Relaxed structures: NbSiC2

One point defect at a time was put into NbSiC2: C vacancy (next to 3 Nb and 1 Si); Si vacancy; O interstitial. The perfect cell has 28 atoms. Its lattice was held, and the atoms relaxed.

A neutral C vacancy (next to 3 Nb and 1 Si) in NbSiC2 (R3m), 28-atom cell, relaxed in r2SCAN (VASP):
{"group": "R3", "cell": {"a": 8.469, "c": 16.623}, "sites": [["C", "3a", 0, 0, 0.277], ["C", "9b", 0.0486, 0.2441, 0.9435], ["C", "9b", 0.0537, 0.2411, 0.4606], ["C", "9b", 0.1319, 0.7104, 0.7942], ["C", "9b", 0.1412, 0.7144, 0.2773], ["Nb", "3a", 0, 0, 0.41], ["Nb", "9b", 0.0398, 0.2324, 0.0755], ["Nb", "9b", 0.1623, 0.7114, 0.405], ["Si", "3a", 0, 0, 0.9407], ["Si", "9b", 0.0474, 0.2375, 0.5769], ["Si", "9b", 0.1427, 0.7129, 0.9095]]}

A neutral C vacancy (next to 3 Nb and 1 Si) in NbSiC2 (R3m), 28-atom cell, relaxed in PBEsol (VASP):
{"group": "R3", "cell": {"a": 8.427, "c": 16.587}, "sites": [["C", "3a", 0, 0, 0.4367], ["C", "9b", 0.0475, 0.8082, 0.1024], ["C", "9b", 0.0478, 0.8024, 0.587], ["C", "9b", 0.1399, 0.4247, 0.4365], ["C", "9b", 0.1442, 0.4245, 0.9201], ["Nb", "3a", 0, 0, 0.3053], ["Nb", "9b", 0.0444, 0.8278, 0.9738], ["Nb", "9b", 0.1422, 0.4303, 0.3059], ["Si", "3a", 0, 0, 0.7941], ["Si", "9b", 0.0465, 0.8094, 0.4702], ["Si", "9b", 0.1433, 0.4294, 0.8024]]}

A neutral Si vacancy in NbSiC2 (R3m), 28-atom cell, relaxed in r2SCAN (VASP):
{"group": "R3", "cell": {"a": 8.469, "c": 16.623}, "sites": [["C", "3a", 0, 0, 0.0644], ["C", "3a", 0, 0, 0.5575], ["C", "9b", 0.0419, 0.2304, 0.75], ["C", "9b", 0.0487, 0.441, 0.9087], ["C", "9b", 0.1365, 0.7043, 0.5631], ["C", "9b", 0.1372, 0.7166, 0.0793], ["Nb", "3a", 0, 0, 0.6884], ["Nb", "9b", 0.048, 0.2383, 0.3596], ["Nb", "9b", 0.1463, 0.7224, 0.6924], ["Si", "9b", 0.0386, 0.2326, 0.865], ["Si", "9b", 0.1416, 0.712, 0.196]]}

A neutral Si vacancy in NbSiC2 (R3m), 28-atom cell, relaxed in PBEsol (VASP):
{"group": "R3", "cell": {"a": 8.427, "c": 16.587}, "sites": [["C", "3a", 0, 0, 0.3625], ["C", "3a", 0, 0, 0.8711], ["C", "9b", 0.0379, 0.8038, 0.5319], ["C", "9b", 0.0495, 0.8034, 0.016], ["C", "9b", 0.1088, 0.3828, 0.8531], ["C", "9b", 0.1454, 0.4365, 0.3455], ["Nb", "3a", 0, 0, 0.7412], ["Nb", "9b", 0.056, 0.8132, 0.4033], ["Nb", "9b", 0.1429, 0.4284, 0.7356], ["Si", "9b", 0.0441, 0.8072, 0.8992], ["Si", "9b", 0.1395, 0.4339, 0.2302]]}

A neutral O interstitial in NbSiC2 (R3m), 28-atom cell, relaxed in r2SCAN (VASP):
29
Lattice="4.8017 -0.9241 -5.5411 1.6006 -4.6205 5.5411 -3.2012 -3.6964 -5.5411" pbc="T T T"
C 1.619 -4.532 -10.877
Nb 3.21 -3.694 -7.634
Nb 1.602 -6.541 -7.509
Nb 0.001 -3.662 -7.535
O 2.414 -4.117 -5.738
C 3.645 -3.442 -5.461
C -0.151 -3.733 -5.369
C 1.538 -6.577 -5.35
Si 3.22 -7.338 -4.831
Si -1.669 -4.632 -4.814
Si 3.275 -1.716 -4.786
Si 1.235 -4.823 -4.748
C -0.009 -7.466 -2.901
C 3.208 -7.345 -2.905
C 4.834 -4.661 -2.894
C -1.603 -4.648 -2.885
C 1.536 -4.625 -2.94
C 0.061 -1.865 -2.934
C 3.243 -1.806 -2.875
Nb -0.031 -5.614 -2.001
Nb 3.176 -5.507 -2.015
Nb 1.657 -2.774 -2.006
C 3.195 -5.623 0.161
C 0.014 -5.508 0.169
C 1.684 -2.78 0.181
Si 1.582 -6.512 0.706
Si 3.193 -3.793 0.703
Si 0.165 -3.697 0.736
Nb 1.606 -4.662 3.583

A neutral O interstitial in NbSiC2 (R3m), 28-atom cell, relaxed in PBEsol (VASP):
29
Lattice="4.7776 -0.9195 -5.5289 1.5925 -4.5973 5.5289 -3.1851 -3.6778 -5.5289" pbc="T T T"
C 1.612 -4.504 -10.858
Nb 3.188 -3.683 -7.608
Nb 1.593 -6.487 -7.497
Nb 0.005 -3.654 -7.515
O 2.41 -4.098 -5.727
C 1.536 -6.552 -5.353
C -0.153 -3.708 -5.369
C 3.624 -3.425 -5.449
Si 3.209 -7.294 -4.818
Si -1.665 -4.613 -4.807
Si 3.253 -1.703 -4.78
Si 1.212 -4.812 -4.738
C -0.01 -7.427 -2.891
C 3.188 -7.3 -2.893
C -1.583 -4.638 -2.878
C 1.54 -4.602 -2.934
C 4.813 -4.626 -2.885
C 0.057 -1.849 -2.923
C 3.208 -1.812 -2.865
Nb -0.012 -5.58 -1.993
Nb 3.17 -5.476 -2.004
Nb 1.629 -2.767 -1.99
C 3.173 -5.599 0.153
C 0.015 -5.479 0.163
C 1.686 -2.761 0.173
Si 1.569 -6.479 0.701
Si 3.179 -3.779 0.706
Si 0.171 -3.678 0.733
Nb 1.594 -4.639 3.584
